Relaxed structures: Sn2ZnO3

Sheets with different numbers of (001) layers were taken from layered Sn2ZnO3, stacked as in the bulk. Indices refer to the conventional cell of the ordered crystal (Pmmn). Each sheet stands free in vacuum, and its atoms and in-plane lattice relaxed.

Sn2ZnO3 (Pmmn), relaxed in rVV10 (our DFT code):
{"group": "Pmmn", "origin": 2, "cell": {"a": 3.889, "b": 11.71, "c": 4.814}, "sites": [["O", "2a", 0.25, 0.25, 0.9908], ["O", "4e", 0.25, 0.5817, 0.0031], ["Sn", "4e", 0.25, 0.0802, 0.7576], ["Zn", "2b", 0.25, 0.75, 0.8932]]}

Sn2ZnO3 (Pmmn), relaxed in r2SCAN+D3(BJ) (our DFT code):
{"group": "Pmmn", "origin": 2, "cell": {"a": 3.788, "b": 11.41, "c": 4.717}, "sites": [["O", "2a", 0.25, 0.25, 0.0024], ["O", "4e", 0.25, 0.5806, 0.0004], ["Sn", "4e", 0.25, 0.0821, 0.7616], ["Zn", "2b", 0.25, 0.75, 0.8779]]}

Sn2ZnO3 (Pmmn), relaxed in LDA (CP2K):
{"group": "Pmmn", "origin": 2, "cell": {"a": 3.741, "b": 11.496, "c": 4.664}, "sites": [["O", "2a", 0.25, 0.25, 0.976], ["O", "4e", 0.25, 0.5816, 0.0011], ["Sn", "4e", 0.25, 0.0786, 0.7515], ["Zn", "2b", 0.25, 0.75, 0.8945]]}

A sheet of Sn2ZnO3 (Pmmn), 1 layer, relaxed in HSE06+D3 (VASP):
12
Lattice="11.4181 0 0 0 3.7089 0 0 0 15.3344" pbc="T T F"
Sn 2.23 0 6.259
Sn 9.188 0 6.259
O 0 0 6.669
Zn 0 1.854 7.417
O 1.946 1.854 7.441
O 9.472 1.854 7.441
O 3.763 0 7.893
Zn 5.709 0 7.917
O 7.656 0 7.893
O 5.709 1.854 8.666
Sn 3.479 1.854 9.075
Sn 7.939 1.854 9.075

A sheet of Sn2ZnO3 (Pmmn), 1 layer, relaxed in rVV10 (our DFT code):
12
Lattice="11.6572 0 0 0 3.7597 0 0 0 15.3344" pbc="T T F"
Sn 2.268 0 6.227
Sn 9.389 0 6.227
O 0 0 6.63
Zn 0 1.88 7.431
O 1.963 1.88 7.449
O 9.694 1.88 7.449
O 3.865 0 7.885
Zn 5.829 0 7.904
O 7.792 0 7.885
O 5.829 1.88 8.704
Sn 3.56 1.88 9.107
Sn 8.097 1.88 9.107

A sheet of Sn2ZnO3 (Pmmn), 1 layer, relaxed in r2SCAN+D3(BJ) (our DFT code):
12
Lattice="11.0672 0 0 0 3.8158 0 0 0 15.3344" pbc="T T F"
Sn 2.186 0 6.259
Sn 8.881 0 6.259
O 0 0 6.759
Zn 0 1.908 7.422
O 1.92 1.908 7.378
O 9.147 1.908 7.378
Zn 5.534 0 7.913
O 3.613 0 7.956
O 7.454 0 7.956
O 5.534 1.908 8.575
Sn 3.347 1.908 9.076
Sn 7.72 1.908 9.076

A sheet of Sn2ZnO3 (Pmmn), 1 layer, relaxed in LDA (CP2K):
12
Lattice="11.5446 0 0 0 3.6232 0 0 0 15.3344" pbc="T T F"
Sn 2.212 0 6.28
Sn 9.333 0 6.28
O 0 0 6.737
Zn 0 1.812 7.519
O 1.937 1.812 7.505
O 9.608 1.812 7.505
O 3.836 0 7.829
Zn 5.772 0 7.815
O 7.709 0 7.829
O 5.772 1.812 8.597
Sn 3.56 1.812 9.055
Sn 7.984 1.812 9.055

A sheet of Sn2ZnO3 (Pmmn), 2 layers, relaxed in HSE06+D3 (VASP):
24
Lattice="11.4082 0 0 0 3.8338 0 0 0 20.1494" pbc="T T F"
Sn 2.039 0 6.334
Sn 9.369 0 6.334
O 0 0 7.213
Zn 5.704 0 7.28
O 1.952 1.917 7.489
O 9.457 1.917 7.489
O 3.757 0 7.687
O 7.651 0 7.687
Zn 0 1.917 7.839
O 5.704 1.917 7.771
Sn 3.696 1.917 8.792
Sn 7.712 1.917 8.792
Sn 2.008 0 11.358
Sn 9.4 0 11.358
Zn 5.704 0 12.31
O 0 0 12.378
O 1.947 1.917 12.463
O 9.461 1.917 12.463
O 3.752 0 12.661
O 7.656 0 12.661
Zn 0 1.917 12.87
O 5.704 1.917 12.937
Sn 3.665 1.917 13.815
Sn 7.743 1.917 13.815

A sheet of Sn2ZnO3 (Pmmn), 2 layers, relaxed in rVV10 (our DFT code):
24
Lattice="12.043 0 0 0 3.7653 0 0 0 20.1494" pbc="T T F"
Sn 2.171 0 6.235
Sn 9.872 0 6.235
O 0 0 6.957
Zn 6.022 0 7.363
O 2.005 1.883 7.492
O 10.038 1.883 7.492
O 4.011 0 7.576
O 8.032 0 7.576
Zn 0 1.883 7.704
O 6.022 1.883 8.047
Sn 3.862 1.883 8.816
Sn 8.181 1.883 8.816
Sn 2.16 0 11.333
Sn 9.883 0 11.333
O 0 0 12.102
Zn 6.022 0 12.446
O 2.011 1.883 12.573
O 10.032 1.883 12.573
O 4.017 0 12.657
O 8.026 0 12.657
Zn 0 1.883 12.786
O 6.022 1.883 13.193
Sn 3.85 1.883 13.914
Sn 8.193 1.883 13.914

A sheet of Sn2ZnO3 (Pmmn), 2 layers, relaxed in r2SCAN+D3(BJ) (our DFT code):
24
Lattice="11.2178 0 0 0 3.8766 0 0 0 20.1494" pbc="T T F"
Sn 1.981 0 6.455
Sn 9.236 0 6.455
Zn 5.609 0 7.293
O 0 0 7.424
O 1.925 1.938 7.583
O 9.293 1.938 7.583
O 5.609 1.938 7.702
O 3.702 0 7.794
O 7.515 0 7.794
Zn 0 1.938 8.008
Sn 3.678 1.938 8.857
Sn 7.54 1.938 8.857
Sn 1.931 0 11.293
Sn 9.286 0 11.293
Zn 5.609 0 12.142
O 0 0 12.448
O 1.906 1.938 12.356
O 9.311 1.938 12.356
O 3.684 0 12.566
O 7.534 0 12.566
O 5.609 1.938 12.726
Zn 0 1.938 12.857
Sn 3.628 1.938 13.695
Sn 7.59 1.938 13.695

A sheet of Sn2ZnO3 (Pmmn), 2 layers, relaxed in LDA (CP2K):
24
Lattice="11.7395 0 0 0 3.6654 0 0 0 20.1494" pbc="T T F"
Sn 2.097 0 6.412
Sn 9.643 0 6.412
O 0 0 7.186
Zn 5.87 0 7.466
O 1.961 1.833 7.643
O 9.779 1.833 7.643
O 3.902 0 7.702
O 7.838 0 7.702
Zn 0 1.833 7.91
O 5.87 1.833 8.115
Sn 3.765 1.833 8.915
Sn 7.975 1.833 8.915
Sn 2.105 0 11.235
Sn 9.634 0 11.235
O 0 0 12.034
Zn 5.87 0 12.24
O 1.968 1.833 12.447
O 9.772 1.833 12.447
O 3.909 0 12.507
O 7.83 0 12.507
Zn 0 1.833 12.684
O 5.87 1.833 12.963
Sn 3.773 1.833 13.737
Sn 7.966 1.833 13.737
